MgB2Ge2 (Pnnm)

This crystal was modelled from MgB2C2 (Pnnm) by replacing C by Ge.

How was it computed?
Structure relaxed by r2SCAN in the program VASP. Relaxed separately: PBEsol (VASP) and the machine-learned potential MACE-MPA-0.

Computing times, on virtual CPUs of a shared server
Method | k-points | One run
r2SCAN (VASP) | 7×4×11 | not given
r2SCAN (GPAW) | 7×4×11 | 2.8 min on 8 CPUs
PBEsol (VASP) | 7×4×11 | not given
MACE-MPA-0 | n/a | under 1 s on 1 CPU
One run is the wall time to compute the 10-atom cell from scratch, at fixed geometry with those k-points, plus any analysis of its bands, orbitals and charges, which differs between methods.

An atom moved by 1.0 Å as the cell relaxed, so its bonds may not be those that it was built with. The cell's proportions changed by 27% as it relaxed. The density of states is a broadened average over interpolated bands, and can be 20% or more from the value at the Fermi level itself. The orbitals' densities at the program's own Fermi level add up to more than the r2SCAN density of states. Two such values in three are over 10% too low, and some by half.

Where are the atoms?
{"space_group": "Pnnm (No. 58)", "abc_angstrom": [5.955, 7.42, 3.511], "angles": [90, 90, 90], "sites": [["B", "4g", 0.252, 0.732, 0], ["Ge", "4g", 0.4186, 0.2041, 0], ["Mg", "2a", 0, 0, 0]]}

What does the calculation predict?
Property | r2SCAN | PBEsol | MACE-MPA-0
Formation energy (eV/atom) | 0.289 | 0.299 | 0.265
Volume per atom (Å³) | 15.51 | 14.98 | 14.83
Bulk modulus (GPa) | n/a | n/a | 88
Density of states at E_F (states/eV per atom) | 0.09 | 0.14 | n/a
Highest phonon at Γ (cm⁻¹) | n/a | 721 | 604

It has no band gap in r2SCAN, and the states at the Fermi level are mainly B p and Ge p.

What is known of its stability?
At 0 K, PBEsol finds no imaginary vibration at the zone centre. In r2SCAN it is unstable against its elements.